Relaxed structures: ZrNi3S3

In ZrNi3S3, one Ni atom in 12 was replaced by Al or Pd. All runs used one cell of 28 atoms, in which the atoms and the lattice relaxed.

ZrNi3S3 (R-3), spin-polarized, relaxed in PBEsol:
{"group": "R-3", "cell": {"a": 6.257, "c": 17.871}, "sites": [["Ni", "18f", 0.0047, 0.3502, 0.3779], ["S", "18f", 0.0028, 0.3231, 0.5837], ["Zr", "6c", 0, 0, 0.1666]]}

Al substituting for Ni in ZrNi3S3 (R-3), 1 in 12, spin-polarized, relaxed in PBEsol:
28
Lattice="-3.1398 5.455 0.0042 3.1269 5.4475 -0.002 -3.1238 1.8185 -11.9867" pbc="T T T"
Ni -1.969 3.587 -11.163
Ni -2.179 10.917 -11.152
Ni -2.027 7.401 -11.103
S -1.104 5.477 -10.487
S -4.14 7.223 -10.487
S -0.968 9.201 -10.378
Zr 0.026 7.233 -8.971
Zr -3.168 9.09 -8.969
S -2.113 3.69 -7.479
S -2.142 7.205 -7.487
S -2.025 10.878 -7.48
Ni -0.96 5.475 -6.805
Ni -4.244 7.331 -6.794
Ni -1.077 8.986 -6.818
Ni -2.058 3.717 -5.194
Ni 1.108 5.364 -5.2
Ni -2.175 7.241 -5.2
S -1.111 1.818 -4.525
S -0.997 5.507 -4.532
S -1.021 9.002 -4.532
Zr 0.013 3.652 -3.107
Zr -3.126 5.42 -3.11
S -2.146 3.601 -1.514
S 0.999 5.486 -1.547
S -2.067 7.256 -1.49
Ni -1.066 5.343 -0.799
Ni -1.134 9.178 -0.796
Al -1.043 1.817 -0.665

Pd substituting for Ni in ZrNi3S3 (R-3), 1 in 12, spin-polarized, relaxed in PBEsol:
28
Lattice="-3.1384 5.4594 -0.0081 3.1337 5.4567 -0.0062 -3.1402 1.836 -11.9948" pbc="T T T"
Ni -2.058 7.39 -11.177
Ni -2.182 10.909 -11.192
Ni -2.007 3.587 -11.147
S -1.118 5.485 -10.493
S -4.161 7.223 -10.497
S -1.004 9.172 -10.401
Zr -0.01 7.28 -8.986
Zr -3.151 9.102 -8.988
S -2.132 3.707 -7.483
S -2.148 7.23 -7.492
S -2.037 10.904 -7.498
Ni -0.976 5.486 -6.808
Ni -4.262 7.348 -6.817
Ni -1.091 9.012 -6.797
Ni -2.076 3.731 -5.213
Ni 1.097 5.4 -5.216
Ni -2.194 7.26 -5.218
S -1.137 1.839 -4.534
S -1.014 5.511 -4.524
S -1.038 9.048 -4.528
Zr -0.01 3.627 -3.036
Zr -3.148 5.495 -3.037
S -1.85 7.266 -1.619
S -2.194 3.697 -1.525
S 0.977 5.426 -1.519
Pd -0.889 1.863 -0.839
Ni -1.083 5.396 -0.773
Ni -1.133 9.138 -0.773
